Relaxed structures: Bi2Te3

In a sheet of Bi2Te3, a fraction x of the Te atoms was replaced by S. Every composition used one cell of 10 atoms with 6 of these sites, and the atoms and the in-plane lattice relaxed.

A sheet of Bi2Te2S, relaxed in PBE (VASP):
10
Lattice="0 7.436 0 -4.3091 0 0 0 0 20.3529" pbc="T T F"
Te 0 4.971 6.272
S -2.155 1.252 6.745
Bi -2.155 6.266 8.031
Bi 0 2.439 8.064
Te 0 0 10.176
Te -2.155 3.718 10.176
Bi -2.155 1.17 12.321
Bi 0 4.997 12.289
S -2.155 6.184 13.608
Te 0 2.465 14.081

A sheet of Bi4TeS5, relaxed in PBE (VASP):
10
Lattice="0 7.1309 0 -4.1224 0 0 0 0 19.9126" pbc="T T F"
S -2.061 1.19 6.435
S 0 4.817 6.602
Bi 0 2.363 7.831
Bi -2.061 6.043 8.003
S 0 0 9.956
Te -2.061 3.565 9.956
Bi -2.061 1.088 11.91
Bi 0 4.768 12.082
S 0 2.314 13.31
S -2.061 5.941 13.477
